Relaxed structures: PtNi2

The outermost plane of Ni on both faces of a (001) film of PtNi2 was replaced by Cu, Ru or Pd. The film has 9 atoms in its cell. They relaxed, at the in-plane lattice that an earlier step gave it.

A (001) film of PtNi2, about 12 Å thick ({110} on the underlying cubic axes), spin-polarized, relaxed in PBEsol:
9
Lattice="2.6317 0 0 0 3.5618 0 0 0 23.3789" pbc="T T F"
Ni 0 0 6.663
Pt 1.316 1.781 7.789
Ni 0 0 9.16
Ni 1.316 1.781 10.375
Pt 0 0 11.689
Ni 1.316 1.781 13.004
Ni 0 0 14.219
Pt 1.316 1.781 15.59
Ni 0 0 16.716

A (001) film of PtNi2, about 12 Å thick ({110} on the underlying cubic axes), with Cu for the outermost Ni, spin-polarized, relaxed in PBEsol:
9
Lattice="2.6317 0 0 0 3.5618 0 0 0 23.0547" pbc="T T F"
Cu 0 0 6.401
Pt 1.316 1.781 7.636
Ni 0 0 8.992
Ni 1.316 1.781 10.211
Pt 0 0 11.527
Ni 1.316 1.781 12.844
Ni 0 0 14.062
Pt 1.316 1.781 15.419
Cu 0 0 16.653

A (001) film of PtNi2, about 12 Å thick ({110} on the underlying cubic axes), with Ru for the outermost Ni, spin-polarized, relaxed in PBEsol:
9
Lattice="2.6317 0 0 0 3.5618 0 0 0 23.0547" pbc="T T F"
Ru 0 0 6.373
Pt 1.316 1.781 7.639
Ni 0 0 8.985
Ni 1.316 1.781 10.221
Pt 0 0 11.527
Ni 1.316 1.781 12.834
Ni 0 0 14.069
Pt 1.316 1.781 15.416
Ru 0 0 16.681

A (001) film of PtNi2, about 12 Å thick ({110} on the underlying cubic axes), with Pd for the outermost Ni, spin-polarized, relaxed in PBEsol:
9
Lattice="2.6317 0 0 0 3.5618 0 0 0 23.0547" pbc="T T F"
Pd 0 0 6.167
Pt 1.316 1.781 7.677
Ni 0 0 8.977
Ni 1.316 1.781 10.222
Pt 0 0 11.527
Ni 1.316 1.781 12.833
Ni 0 0 14.077
Pt 1.316 1.781 15.378
Pd 0 0 16.888
